Relaxed structures from a DFT study of Ru on Hf's site in HfO2 (P42/nmc)

They can include metastable forms and reference structures, such as a clean host or a free molecule. Learned potentials proposed many of the starting structures, and made any amorphous part.

A periodic cell (Hf19O40Ru, net moment 2 μB), relaxed in HSE06:
60
Lattice="3.5764 7.1528 -5.2019 3.5764 7.1528 5.2019 7.1528 -3.5764 -5.2019" pbc="T T T"
O 9.863 2.779 -8.05
O 8.052 4.503 -7.507
Hf 9.976 4.46 -6.54
Hf 6.314 4.445 -6.431
O 6.197 2.645 -5.454
O 9.917 2.703 -5.456
O 6.275 6.295 -5.536
O 13.378 9.835 -5.454
O 9.878 6.189 -5.4
O 4.462 4.496 -4.98
O 8.104 0.917 -4.917
O 8.012 4.431 -4.921
O 8.118 8.017 -4.885
O 11.612 8.021 -4.88
Hf 8.129 -0.865 -3.894
Hf 4.465 2.729 -3.926
Hf 7.994 6.211 -3.897
Hf 4.474 6.267 -3.919
Hf 8.067 9.812 -3.92
Hf 11.634 9.832 -3.906
Hf 8.062 2.674 -3.839
Hf 11.545 6.266 -3.827
O 2.668 2.521 -2.969
O 6.229 5.893 -3.023
O 6.315 10.189 -3.017
O 9.879 2.598 -2.89
O 6.244 2.761 -2.892
O 6.366 -1.008 -2.806
O 9.753 6.366 -2.809
O 9.83 9.731 -2.845
O 4.352 4.36 -2.364
O 8.195 11.727 -2.365
O 4.583 0.849 -2.305
O 8.008 0.958 -2.296
O 8.115 4.401 -2.302
O 11.642 8.006 -2.301
O 4.718 8.035 -2.249
O 7.822 8.051 -2.246
Hf 2.698 0.887 -1.442
Hf 6.212 4.412 -1.415
Hf 6.338 11.671 -1.415
Hf 9.719 8.043 -1.339
Hf 6.304 0.851 -1.187
Hf 2.653 4.475 -1.229
Hf 9.818 4.5 -1.19
Ru 6.268 8.043 -0.944
O 6.184 6.212 -0.426
O 6.334 9.875 -0.414
O 2.686 2.629 -0.327
O 6.307 2.67 -0.252
O 9.809 6.315 -0.197
O 4.496 4.43 0.224
O 0.839 0.909 0.319
O 8.063 4.49 0.315
O 7.949 8.02 0.29
O 4.581 8.063 0.287
Hf 4.503 6.197 1.269
Hf 8.155 6.242 1.376
O 6.298 6.421 2.222
O 4.386 8.09 2.901

A periodic cell (Hf19O40Ru, charge -1, net moment 1 μB), relaxed in HSE06:
60
Lattice="3.5764 7.1528 -5.2019 3.5764 7.1528 5.2019 7.1528 -3.5764 -5.2019" pbc="T T T"
O 9.867 2.748 -8.061
O 8.047 4.472 -7.495
Hf 9.982 4.482 -6.591
Hf 6.315 4.439 -6.404
O 6.276 2.609 -5.472
O 9.823 2.751 -5.472
O 9.864 6.21 -5.484
O 6.254 6.311 -5.512
O 13.446 9.777 -5.46
O 4.55 4.457 -4.954
O 8.158 0.89 -4.875
O 7.94 4.471 -4.875
O 8.108 8.035 -4.938
O 11.492 8.076 -4.865
Hf 8.106 -0.906 -3.895
Hf 4.44 2.698 -3.905
Hf 8.049 2.68 -3.867
Hf 4.478 6.262 -3.936
Hf 7.99 6.266 -3.893
Hf 11.592 6.269 -3.919
Hf 8.042 9.829 -3.936
Hf 11.625 9.833 -3.848
O 6.225 5.956 -2.979
O 6.295 10.135 -2.979
O 6.313 -0.977 -2.886
O 2.65 2.556 -2.924
O 9.866 2.634 -2.888
O 6.232 2.73 -2.889
O 9.785 6.339 -2.887
O 9.806 9.767 -2.859
O 4.538 0.887 -2.347
O 8.012 0.969 -2.274
O 4.351 4.381 -2.347
O 8.087 4.397 -2.275
O 7.865 8.038 -2.341
O 11.627 8.043 -2.294
O 4.657 8.052 -2.342
O 8.171 11.711 -2.348
Hf 2.685 0.893 -1.423
Hf 6.192 4.459 -1.414
Hf 9.693 8.031 -1.388
Hf 6.33 11.632 -1.414
Hf 6.274 0.915 -1.225
Hf 9.825 4.445 -1.225
Hf 2.629 4.498 -1.203
Ru 6.261 8.045 -0.998
O 2.693 2.626 -0.309
O 6.231 2.736 -0.257
O 6.306 6.143 -0.281
O 9.812 6.304 -0.282
O 6.218 9.946 -0.281
O 4.395 4.481 0.247
O 4.543 8.038 0.237
O 7.978 8.053 0.238
O 0.837 0.902 0.264
O 8.183 4.437 0.337
Hf 4.505 6.24 1.297
Hf 8.084 6.244 1.283
O 6.296 6.384 2.278
O 4.408 8.053 2.855

A periodic cell (Hf19O40Ru, charge -2, net moment 2 μB), relaxed in HSE06:
60
Lattice="3.5764 7.1528 -5.2019 3.5764 7.1528 5.2019 7.1528 -3.5764 -5.2019" pbc="T T T"
O 9.769 2.587 -8.076
O 8.045 4.531 -7.497
Hf 9.892 4.485 -6.554
Hf 6.287 4.464 -6.404
O 6.483 2.641 -5.54
O 9.845 2.722 -5.514
O 9.94 6.248 -5.536
O 6.396 6.325 -5.5
O 13.563 9.733 -5.505
O 4.708 4.442 -4.886
O 8.061 4.508 -4.861
O 8.237 8.08 -4.872
O 11.594 8.057 -4.898
O 8.213 0.869 -4.846
Hf 8.008 -0.991 -3.974
Hf 4.362 2.674 -3.867
Hf 8.01 2.67 -3.884
Hf 4.382 6.254 -3.91
Hf 7.933 6.303 -3.878
Hf 11.538 6.25 -3.927
Hf 7.962 9.846 -3.874
Hf 11.548 9.806 -3.874
O 6.276 -0.765 -2.896
O 2.583 2.623 -2.862
O 6.201 2.74 -2.903
O 9.863 2.694 -2.918
O 6.171 6.044 -2.927
O 9.751 6.302 -2.919
O 9.78 9.817 -2.866
O 6.183 10.067 -2.941
O 4.352 8.024 -2.561
O 4.442 0.969 -2.283
O 4.331 4.381 -2.331
O 11.546 8.01 -2.301
O 7.883 8.061 -2.335
O 8.1 11.658 -2.317
O 8.014 1.106 -2.249
O 8.032 4.417 -2.244
Hf 2.586 0.894 -1.399
Hf 6.14 4.475 -1.408
Hf 6.245 11.571 -1.377
Hf 6.235 0.939 -1.278
Hf 9.806 4.396 -1.279
Hf 9.675 8.03 -1.344
Hf 2.565 4.47 -1.244
Ru 6.193 8.016 -1.106
O 9.985 6.248 -0.356
O 2.729 2.609 -0.28
O 6.363 2.778 -0.266
O 6.429 6.063 -0.173
O 6.356 9.94 -0.187
O 0.935 0.833 0.148
O 4.498 8.021 0.196
O 4.411 4.469 0.253
O 8.406 4.424 0.412
O 8.305 8.046 0.357
Hf 4.477 6.245 1.272
Hf 8.032 6.237 1.303
O 6.247 6.357 2.33
O 4.396 8.067 2.781

A periodic cell (Hf19O40Ru, charge -3, net moment 1 μB), relaxed in HSE06:
60
Lattice="3.5764 7.1528 -5.2019 3.5764 7.1528 5.2019 7.1528 -3.5764 -5.2019" pbc="T T T"
O 9.823 2.517 -8.119
O 8.145 4.513 -7.528
Hf 9.937 4.491 -6.574
Hf 6.362 4.46 -6.418
O 6.517 2.601 -5.595
O 9.583 2.759 -5.594
O 9.753 6.261 -5.557
O 13.491 9.706 -5.498
O 6.281 6.337 -5.436
O 8.083 8.107 -5.048
O 4.704 4.4 -4.924
O 8.19 0.826 -4.837
O 7.91 4.536 -4.839
O 11.311 8.078 -4.848
Hf 8.082 -1.02 -3.948
Hf 8.048 2.681 -3.93
Hf 4.489 6.237 -3.91
Hf 11.601 6.269 -3.896
Hf 8.015 6.38 -3.944
Hf 11.624 9.832 -3.885
Hf 8.029 9.853 -3.909
Hf 4.304 2.691 -3.837
O 6.178 2.687 -2.957
O 9.92 2.679 -2.958
O 6.316 -0.719 -2.915
O 6.274 6.034 -2.928
O 9.784 6.085 -2.915
O 9.85 9.999 -2.916
O 6.245 10.059 -2.928
O 2.58 2.753 -2.733
O 4.378 8.004 -2.557
O 8.142 8.088 -2.554
O 4.426 0.955 -2.389
O 4.387 4.399 -2.331
O 11.529 8.006 -2.325
O 8.134 11.694 -2.331
O 8.046 1.132 -2.232
O 8.054 4.238 -2.234
Hf 6.209 4.473 -1.466
Hf 6.313 11.617 -1.465
Hf 9.736 8.022 -1.371
Hf 2.684 0.892 -1.335
Hf 6.248 0.961 -1.315
Hf 9.851 4.399 -1.316
Hf 2.582 4.477 -1.218
O 9.925 6.252 -0.355
O 6.189 2.808 -0.294
O 2.668 2.6 -0.234
Ru 6.261 8.045 -0.206
O 6.364 5.993 -0.103
O 6.161 10.097 -0.104
O 0.866 0.83 0.152
O 4.243 4.538 0.278
O 4.27 8.013 0.251
O 8.252 8.077 0.254
O 8.366 4.434 0.355
Hf 8.076 6.241 1.306
Hf 4.641 6.247 1.364
O 6.365 6.188 2.469
O 4.52 7.987 2.81

A periodic cell (Hf19O40Ru, charge -4), relaxed in HSE06:
60
Lattice="3.5764 7.1528 -5.2019 3.5764 7.1528 5.2019 7.1528 -3.5764 -5.2019" pbc="T T T"
O 9.8 2.517 -8.13
O 8.11 4.507 -7.54
Hf 9.915 4.515 -6.612
Hf 6.365 4.455 -6.41
O 6.539 2.593 -5.601
O 9.585 2.786 -5.598
O 9.565 6.279 -5.643
O 13.419 9.703 -5.488
O 6.312 6.34 -5.439
O 8.064 8.185 -5.082
O 4.687 4.405 -4.941
O 8.253 0.855 -4.782
O 7.868 4.522 -4.807
O 11.235 8.035 -4.81
Hf 8.064 -1.042 -3.995
Hf 8.034 6.424 -4.007
Hf 4.312 2.633 -3.875
Hf 8.055 2.69 -3.898
Hf 4.504 6.215 -3.872
Hf 8.007 9.893 -3.875
Hf 11.624 9.855 -3.947
Hf 11.691 6.232 -3.826
O 6.326 -0.694 -2.956
O 9.767 6.071 -2.956
O 6.167 2.666 -2.944
O 9.948 2.709 -2.938
O 6.304 6.047 -2.927
O 9.866 9.947 -2.916
O 6.215 10.055 -2.904
O 2.665 2.783 -2.665
O 4.351 8 -2.601
O 8.141 8.091 -2.61
O 4.437 0.907 -2.408
O 4.41 4.481 -2.33
O 11.568 7.956 -2.299
O 8.134 11.616 -2.337
O 8.063 1.177 -2.182
O 8.047 4.203 -2.206
Hf 6.215 4.516 -1.445
Hf 9.741 8.033 -1.433
Hf 6.333 11.607 -1.446
Hf 2.696 0.904 -1.337
Hf 6.257 0.983 -1.311
Hf 9.845 4.411 -1.315
Hf 2.595 4.497 -1.198
O 10.064 6.265 -0.421
O 6.241 2.843 -0.288
O 2.637 2.611 -0.217
O 6.356 6.034 -0.081
Ru 6.255 8.074 -0.02
O 6.153 10.118 -0.049
O 0.874 0.777 0.128
O 4.181 8.088 0.195
O 8.329 8.059 0.176
O 4.259 4.556 0.274
O 8.389 4.504 0.356
Hf 4.642 6.343 1.314
Hf 8.001 6.332 1.333
O 6.305 6.168 2.509
O 4.519 8.053 2.806

A periodic cell (Hf19O40Ru, charge -2), relaxed in HSE06:
60
Lattice="3.5764 7.1528 -5.2019 3.5764 7.1528 5.2019 7.1528 -3.5764 -5.2019" pbc="T T T"
O 9.863 2.732 -8.073
O 8.057 4.476 -7.501
Hf 9.997 4.492 -6.597
Hf 6.335 4.447 -6.389
O 6.356 2.599 -5.51
O 9.739 2.761 -5.51
O 9.837 6.23 -5.514
O 6.274 6.329 -5.506
O 13.487 9.725 -5.477
O 4.64 4.44 -4.951
O 8.168 0.864 -4.856
O 7.929 4.499 -4.857
O 8.119 8.063 -4.937
O 11.38 8.107 -4.842
Hf 8.098 -0.945 -3.899
Hf 4.394 2.69 -3.91
Hf 8.05 2.681 -3.898
Hf 4.478 6.239 -3.929
Hf 7.999 6.307 -3.895
Hf 11.597 6.294 -3.936
Hf 8.04 9.853 -3.931
Hf 11.623 9.831 -3.822
O 6.235 5.946 -3.002
O 6.284 10.144 -3.002
O 6.305 -0.942 -2.898
O 2.629 2.579 -2.894
O 9.889 2.64 -2.924
O 6.21 2.725 -2.924
O 9.793 6.306 -2.9
O 9.807 9.78 -2.87
O 4.33 4.4 -2.366
O 8.192 11.691 -2.367
O 4.514 0.92 -2.334
O 8.014 1.013 -2.26
O 8.086 4.355 -2.261
O 7.887 8.028 -2.346
O 11.614 8.04 -2.299
O 4.632 8.056 -2.348
Hf 6.18 4.463 -1.472
Hf 6.341 11.626 -1.469
Hf 2.685 0.894 -1.409
Hf 9.675 8.021 -1.395
Hf 6.263 0.949 -1.232
Hf 9.837 4.412 -1.232
Hf 2.608 4.491 -1.191
Ru 6.26 8.042 -0.878
O 2.674 2.61 -0.304
O 6.194 2.789 -0.272
O 9.839 6.284 -0.311
O 6.35 6.01 -0.215
O 6.178 10.074 -0.219
O 0.828 0.875 0.264
O 4.304 4.499 0.25
O 4.46 8.039 0.274
O 8.06 8.051 0.275
O 8.302 4.404 0.363
Hf 4.553 6.248 1.292
Hf 8.078 6.217 1.264
O 6.316 6.364 2.309
O 4.434 8.023 2.867

A periodic cell (Hf19O40Ru, charge -4), relaxed in HSE06:
60
Lattice="3.5764 7.1528 -5.2019 3.5764 7.1528 5.2019 7.1528 -3.5764 -5.2019" pbc="T T T"
O 9.836 2.125 -8.361
O 8.229 4.411 -7.659
Hf 6.311 4.476 -6.481
Hf 9.82 4.711 -6.361
O 9.508 2.739 -5.788
O 13.703 9.742 -5.663
O 6.536 2.651 -5.637
O 6.139 6.241 -5.466
O 9.665 6.528 -5.321
O 11.636 8.142 -5.053
O 8.03 4.611 -4.971
O 8.022 0.776 -4.91
O 4.704 4.304 -4.881
O 7.682 8.044 -4.754
Hf 8.097 2.689 -4.062
Hf 4.494 6.227 -4.023
Hf 11.599 6.325 -4.03
Hf 8.014 9.85 -3.955
Hf 8.07 -0.996 -3.77
Hf 11.574 9.797 -3.795
Hf 4.374 2.617 -3.686
Hf 8.039 6.336 -3.727
O 9.889 2.948 -3.168
O 6.337 2.657 -2.954
O 9.779 10.206 -2.971
O 6.186 6.04 -2.864
O 9.921 6.005 -2.856
O 6.223 -0.683 -2.793
O 6.315 9.884 -2.775
O 2.503 2.676 -2.729
O 4.061 7.81 -2.595
O 8.227 1.139 -2.411
O 8.327 8.023 -2.42
O 11.409 8.067 -2.397
O 8.033 4.461 -2.34
O 8.043 11.826 -2.267
O 4.456 4.216 -2.19
O 4.497 1.191 -2.089
Hf 9.891 4.34 -1.459
Hf 6.445 0.986 -1.438
Hf 2.59 4.467 -1.333
Hf 6.266 4.506 -1.332
Ru 5.298 8.835 -1.297
Hf 2.705 0.929 -1.176
Hf 6.298 11.448 -1.225
Hf 9.78 7.928 -1.108
O 6.086 2.663 -0.27
O 2.668 2.73 -0.183
O 9.81 6.078 -0.228
O 6.335 6.053 -0.032
O 6.399 9.864 0.048
O 0.994 0.924 0.238
O 8.167 4.247 0.159
O 4.227 4.574 0.339
O 4.28 8.006 0.297
O 8.341 8 0.505
Hf 8.1 6.057 1.168
Hf 4.7 6.248 1.43
O 6.509 6.254 2.461
O 4.597 7.833 2.891

A periodic cell (Hf19O40Ru, charge +3, net moment 1 μB), relaxed in DD-RSH-CAM:
60
Lattice="3.5764 7.1528 -5.2019 3.5764 7.1528 5.2019 7.1528 -3.5764 -5.2019" pbc="T T T"
O 9.887 2.878 -8.115
O 9.984 5.991 -7.973
O 7.925 4.442 -7.613
Hf 9.688 4.392 -6.579
Hf 6.167 4.483 -6.51
Hf 9.877 7.933 -6.318
O 5.997 2.654 -5.505
O 10.101 2.712 -5.512
O 6.268 6.271 -5.489
O 13.29 9.877 -5.523
O 9.919 6.08 -5.33
O 8.071 1.033 -5.085
O 8.028 4.336 -5.083
O 4.399 4.571 -5.071
O 11.654 7.976 -4.973
O 8.125 7.994 -4.781
Hf 8.06 -0.726 -4.002
Hf 8.041 6.097 -4.004
Hf 11.625 9.836 -4.013
Hf 4.463 2.853 -3.95
Hf 4.54 6.257 -3.935
Hf 7.985 9.848 -3.943
Hf 8.043 2.684 -3.812
Hf 11.555 6.308 -3.734
O 6.33 6.028 -2.964
O 6.197 10.05 -2.96
O 9.861 2.51 -2.933
O 2.73 2.625 -2.854
O 6.228 2.844 -2.922
O 9.781 9.639 -2.906
O 9.694 6.523 -2.768
O 4.434 4.507 -2.467
O 8.086 11.588 -2.465
O 7.912 0.943 -2.415
O 8.187 4.416 -2.416
O 11.75 8.077 -2.414
O 4.586 0.686 -2.194
O 4.781 7.919 -1.965
O 7.726 8.152 -1.958
Hf 2.683 0.894 -1.385
Hf 6.304 4.421 -1.439
Hf 9.993 8.129 -1.376
Hf 6.218 11.675 -1.439
Hf 2.776 4.464 -1.309
Hf 9.793 4.594 -1.117
Ru 6.255 8.047 -0.685
O 6.376 2.646 -0.314
O 2.677 2.674 -0.288
O 6.176 6.231 -0.346
O 6.338 9.868 -0.338
O 9.753 6.444 -0.126
O 4.543 4.378 0.127
O 8.015 4.548 0.231
O 0.824 0.952 0.416
O 7.673 8.032 0.56
O 4.835 8.065 0.552
Hf 4.478 6.096 1.254
Hf 8.122 6.211 1.477
O 6.213 6.312 2.347
O 4.356 8.24 3.003

A periodic cell (Hf19O40Ru, charge +2, net moment 2 μB), relaxed in DD-RSH-CAM:
60
Lattice="3.5764 7.1528 -5.2019 3.5764 7.1528 5.2019 7.1528 -3.5764 -5.2019" pbc="T T T"
O 9.901 2.843 -8.062
O 9.951 6.053 -7.991
O 8.003 4.443 -7.56
Hf 6.255 4.437 -6.51
Hf 9.821 4.438 -6.494
O 6.246 6.224 -5.532
O 13.334 9.881 -5.463
O 6.167 2.694 -5.445
O 9.929 2.663 -5.446
O 9.846 6.213 -5.377
O 7.992 0.941 -5.002
O 4.312 4.441 -5.024
O 8.104 4.417 -5.003
O 11.721 7.982 -4.946
O 8.018 8.036 -4.849
Hf 4.482 6.186 -3.971
Hf 8.042 9.904 -3.973
Hf 8.104 -0.828 -3.941
Hf 4.473 2.696 -3.897
Hf 8.05 2.68 -3.86
Hf 7.996 6.184 -3.944
Hf 11.626 9.834 -3.944
Hf 11.526 6.267 -3.807
O 6.238 5.899 -3.008
O 6.286 10.196 -3.009
O 2.662 2.54 -2.937
O 9.846 2.55 -2.872
O 6.254 2.812 -2.873
O 9.775 9.673 -2.859
O 9.723 6.463 -2.79
O 7.953 0.94 -2.366
O 4.379 4.397 -2.404
O 8.146 4.423 -2.369
O 11.675 8.072 -2.358
O 8.145 11.695 -2.404
O 4.582 0.844 -2.289
O 7.676 8.039 -2.17
O 4.845 8.061 -2.175
Hf 2.685 0.892 -1.368
Hf 6.256 4.406 -1.43
Hf 6.267 11.686 -1.429
Hf 2.694 4.496 -1.308
Hf 9.862 8.075 -1.293
Hf 6.297 0.836 -1.189
Hf 9.801 4.525 -1.191
Ru 6.262 8.045 -1.042
O 6.202 6.381 -0.366
O 6.311 9.71 -0.365
O 6.339 2.634 -0.261
O 2.702 2.711 -0.329
O 9.827 6.301 -0.173
O 4.631 4.496 0.178
O 7.95 4.534 0.254
O 7.96 8.013 0.316
O 4.551 8.077 0.313
O 0.927 0.899 0.351
Hf 4.473 6.241 1.303
Hf 8.15 6.247 1.397
O 6.283 6.4 2.264
O 4.365 8.096 2.913

A periodic cell (Hf19O40Ru, charge +1, net moment 3 μB), relaxed in DD-RSH-CAM:
60
Lattice="3.5764 7.1528 -5.2019 3.5764 7.1528 5.2019 7.1528 -3.5764 -5.2019" pbc="T T T"
O 9.846 2.847 -8.128
O 9.961 6.109 -7.95
O 8.012 4.516 -7.543
Hf 9.862 4.393 -6.588
Hf 6.26 4.525 -6.478
Hf 9.895 7.904 -6.322
O 13.24 9.875 -5.561
O 6.037 2.687 -5.534
O 10.075 2.665 -5.535
O 6.299 6.329 -5.492
O 9.935 6.075 -5.327
O 8.069 0.984 -5.009
O 8.042 4.366 -5.009
O 4.409 4.615 -5.035
O 11.656 7.952 -4.92
O 8.225 7.991 -4.791
Hf 4.445 2.843 -4.006
Hf 11.635 9.83 -4.031
Hf 8.074 -0.782 -3.929
Hf 8.046 6.132 -3.93
Hf 8.059 2.676 -3.811
Hf 4.532 6.296 -3.847
Hf 11.549 6.255 -3.751
Hf 8.011 9.787 -3.848
O 9.908 2.509 -2.977
O 6.21 2.843 -2.976
O 6.306 5.903 -3.008
O 6.236 10.181 -3.008
O 2.719 2.599 -2.895
O 9.849 9.662 -2.923
O 9.733 6.4 -2.748
O 7.949 0.981 -2.359
O 8.17 4.373 -2.362
O 4.379 4.47 -2.425
O 8.163 11.612 -2.425
O 11.685 7.992 -2.342
O 4.59 0.743 -2.219
O 4.767 7.973 -2.12
O 7.774 8.113 -2.113
Hf 2.694 0.888 -1.443
Hf 6.258 4.39 -1.443
Hf 9.837 8.113 -1.385
Hf 6.286 11.693 -1.444
Hf 2.707 4.402 -1.276
Hf 9.799 4.603 -1.121
Ru 6.27 8.042 -0.876
O 6.448 2.632 -0.357
O 6.141 6.198 -0.426
O 6.392 9.885 -0.422
O 2.665 2.599 -0.29
O 9.755 6.43 -0.124
O 4.551 4.315 0.167
O 8.031 4.556 0.28
O 0.737 0.937 0.408
O 4.799 8.052 0.446
O 7.733 8.03 0.451
Hf 4.519 6.087 1.194
Hf 8.145 6.251 1.452
O 6.245 6.332 2.305
O 4.375 8.188 2.982

A periodic cell (Hf19O40Ru, net moment 2 μB), relaxed in DD-RSH-CAM:
60
Lattice="3.5764 7.1528 -5.2019 3.5764 7.1528 5.2019 7.1528 -3.5764 -5.2019" pbc="T T T"
O 9.864 2.781 -8.058
O 8.051 4.504 -7.503
Hf 9.975 4.458 -6.546
Hf 6.314 4.444 -6.431
O 6.191 2.641 -5.46
O 9.923 2.707 -5.462
O 6.276 6.295 -5.544
O 13.376 9.832 -5.461
O 9.881 6.184 -5.405
O 4.464 4.496 -4.978
O 8.11 0.919 -4.91
O 8.007 4.429 -4.914
O 8.122 8.018 -4.878
O 11.609 8.021 -4.875
Hf 8.132 -0.866 -3.897
Hf 4.467 2.73 -3.929
Hf 7.99 6.212 -3.9
Hf 4.476 6.263 -3.92
Hf 8.065 9.815 -3.921
Hf 11.634 9.832 -3.905
Hf 8.062 2.674 -3.838
Hf 11.543 6.268 -3.824
O 2.67 2.521 -2.974
O 6.229 5.886 -3.029
O 6.314 10.196 -3.024
O 9.879 2.597 -2.893
O 6.243 2.762 -2.894
O 9.829 9.73 -2.853
O 6.369 -1.007 -2.811
O 9.75 6.365 -2.814
O 4.352 4.361 -2.363
O 8.194 11.726 -2.364
O 4.582 0.845 -2.299
O 8.008 0.962 -2.29
O 8.114 4.397 -2.296
O 11.643 8.005 -2.297
O 4.713 8.038 -2.237
O 7.827 8.047 -2.234
Hf 2.697 0.887 -1.44
Hf 6.209 4.415 -1.419
Hf 6.34 11.667 -1.419
Hf 9.72 8.044 -1.345
Hf 6.303 0.852 -1.183
Hf 2.652 4.477 -1.229
Hf 9.819 4.5 -1.185
Ru 6.268 8.043 -0.936
O 6.179 6.205 -0.433
O 6.341 9.881 -0.423
O 2.685 2.629 -0.336
O 6.309 2.674 -0.259
O 9.807 6.32 -0.202
O 4.494 4.429 0.226
O 0.836 0.907 0.327
O 8.068 4.49 0.32
O 7.943 8.019 0.303
O 4.587 8.064 0.301
Hf 4.501 6.196 1.266
Hf 8.156 6.24 1.379
O 6.297 6.42 2.218
O 4.387 8.093 2.906

A periodic cell (Hf19O40Ru, charge -1, net moment 1 μB), relaxed in DD-RSH-CAM:
60
Lattice="3.5764 7.1528 -5.2019 3.5764 7.1528 5.2019 7.1528 -3.5764 -5.2019" pbc="T T T"
O 9.867 2.749 -8.066
O 8.045 4.471 -7.491
Hf 9.981 4.482 -6.594
Hf 6.313 4.44 -6.402
O 6.274 2.609 -5.477
O 9.825 2.751 -5.477
O 9.868 6.209 -5.489
O 6.255 6.312 -5.515
O 13.448 9.777 -5.465
O 8.161 0.89 -4.87
O 4.552 4.457 -4.949
O 7.937 4.471 -4.871
O 8.11 8.035 -4.933
O 11.488 8.077 -4.859
Hf 8.106 -0.906 -3.895
Hf 4.441 2.698 -3.905
Hf 8.049 2.68 -3.866
Hf 4.477 6.261 -3.936
Hf 7.991 6.266 -3.892
Hf 11.593 6.269 -3.92
Hf 8.042 9.83 -3.936
Hf 11.625 9.833 -3.847
O 6.225 5.954 -2.984
O 6.295 10.138 -2.985
O 6.312 -0.978 -2.891
O 2.65 2.554 -2.928
O 9.865 2.633 -2.893
O 6.232 2.732 -2.893
O 9.786 6.341 -2.893
O 9.806 9.766 -2.864
O 4.538 0.887 -2.342
O 8.011 0.97 -2.27
O 4.352 4.38 -2.342
O 8.088 4.396 -2.271
O 7.867 8.037 -2.334
O 11.628 8.044 -2.29
O 4.655 8.053 -2.335
O 8.17 11.711 -2.343
Hf 2.685 0.893 -1.425
Hf 6.194 4.459 -1.417
Hf 9.694 8.032 -1.391
Hf 6.328 11.631 -1.416
Hf 6.274 0.915 -1.223
Hf 9.825 4.445 -1.223
Hf 2.63 4.496 -1.201
Ru 6.261 8.045 -0.994
O 2.692 2.625 -0.313
O 6.228 2.737 -0.262
O 6.303 6.141 -0.286
O 9.808 6.304 -0.287
O 6.22 9.948 -0.286
O 4.549 8.037 0.242
O 7.972 8.053 0.243
O 0.836 0.902 0.269
O 8.187 4.436 0.343
O 4.393 4.48 0.253
Hf 4.504 6.239 1.298
Hf 8.083 6.245 1.281
O 6.296 6.386 2.273
O 4.408 8.052 2.861

A periodic cell (Hf19O40Ru, charge -2, net moment 2 μB), relaxed in DD-RSH-CAM:
60
Lattice="3.5764 7.1528 -5.2019 3.5764 7.1528 5.2019 7.1528 -3.5764 -5.2019" pbc="T T T"
O 9.767 2.583 -8.082
O 8.042 4.532 -7.493
Hf 9.888 4.484 -6.554
Hf 6.285 4.465 -6.401
O 6.479 2.642 -5.542
O 9.846 2.721 -5.518
O 9.943 6.246 -5.54
O 6.397 6.326 -5.503
O 13.564 9.734 -5.509
O 4.71 4.446 -4.88
O 8.057 4.507 -4.857
O 8.233 8.079 -4.87
O 11.588 8.056 -4.893
O 8.212 0.869 -4.845
Hf 8.006 -0.989 -3.973
Hf 4.364 2.677 -3.865
Hf 8.009 2.669 -3.883
Hf 11.541 6.248 -3.929
Hf 4.382 6.257 -3.909
Hf 7.935 6.303 -3.878
Hf 7.965 9.845 -3.874
Hf 11.548 9.804 -3.875
O 6.271 -0.766 -2.902
O 2.585 2.62 -2.865
O 6.202 2.741 -2.904
O 9.861 2.694 -2.922
O 6.172 6.041 -2.931
O 9.754 6.3 -2.925
O 9.782 9.818 -2.871
O 6.184 10.068 -2.945
O 4.338 8.024 -2.563
O 4.442 0.971 -2.279
O 4.334 4.381 -2.324
O 11.548 8.009 -2.297
O 7.895 8.06 -2.335
O 8.098 11.657 -2.311
O 8.012 1.104 -2.246
O 8.035 4.416 -2.24
Hf 2.588 0.894 -1.399
Hf 6.145 4.474 -1.408
Hf 6.244 11.573 -1.378
Hf 6.234 0.936 -1.277
Hf 9.808 4.397 -1.277
Hf 9.681 8.031 -1.342
Hf 2.569 4.469 -1.243
Ru 6.205 8.023 -1.112
O 9.982 6.248 -0.357
O 2.725 2.609 -0.282
O 6.361 2.775 -0.272
O 6.422 6.06 -0.174
O 6.357 9.951 -0.185
O 0.935 0.835 0.15
O 4.507 8.019 0.194
O 4.409 4.468 0.261
O 8.403 4.423 0.414
O 8.3 8.047 0.359
Hf 4.476 6.246 1.274
Hf 8.029 6.237 1.3
O 6.245 6.361 2.325
O 4.396 8.066 2.785

A periodic cell (Hf19O40Ru, charge -3, net moment 1 μB), relaxed in DD-RSH-CAM:
60
Lattice="3.5764 7.1528 -5.2019 3.5764 7.1528 5.2019 7.1528 -3.5764 -5.2019" pbc="T T T"
O 9.82 2.512 -8.123
O 8.144 4.516 -7.522
Hf 9.934 4.49 -6.566
Hf 6.36 4.464 -6.42
O 6.514 2.607 -5.597
O 9.585 2.754 -5.596
O 9.755 6.263 -5.56
O 13.493 9.707 -5.505
O 6.284 6.338 -5.441
O 8.08 8.106 -5.047
O 4.706 4.402 -4.917
O 8.189 0.828 -4.838
O 7.911 4.534 -4.839
O 11.309 8.078 -4.842
Hf 8.079 -1.017 -3.95
Hf 8.048 2.681 -3.929
Hf 4.486 6.239 -3.912
Hf 11.601 6.271 -3.895
Hf 8.018 6.377 -3.946
Hf 11.624 9.832 -3.884
Hf 8.033 9.851 -3.911
Hf 4.313 2.694 -3.834
O 6.181 2.689 -2.957
O 9.916 2.677 -2.957
O 6.311 -0.717 -2.92
O 6.273 6.027 -2.938
O 9.788 6.083 -2.92
O 9.852 10.004 -2.921
O 6.246 10.066 -2.938
O 2.584 2.748 -2.74
O 4.356 8.005 -2.566
O 8.164 8.087 -2.564
O 4.426 0.958 -2.384
O 4.39 4.398 -2.325
O 11.529 8.003 -2.319
O 8.132 11.695 -2.325
O 8.044 1.128 -2.229
O 8.056 4.241 -2.231
Hf 6.212 4.477 -1.464
Hf 6.309 11.613 -1.462
Hf 9.74 8.023 -1.363
Hf 2.684 0.892 -1.335
Hf 6.247 0.961 -1.314
Hf 9.853 4.4 -1.314
Hf 2.584 4.473 -1.22
O 9.923 6.25 -0.358
O 6.187 2.807 -0.301
O 2.665 2.6 -0.238
Ru 6.261 8.045 -0.213
O 6.359 5.989 -0.097
O 6.165 10.102 -0.097
O 0.869 0.831 0.152
O 4.242 4.536 0.285
O 4.27 8.013 0.258
O 8.252 8.077 0.26
O 8.368 4.434 0.36
Hf 8.075 6.24 1.307
Hf 4.633 6.245 1.368
O 6.362 6.193 2.461
O 4.52 7.984 2.815
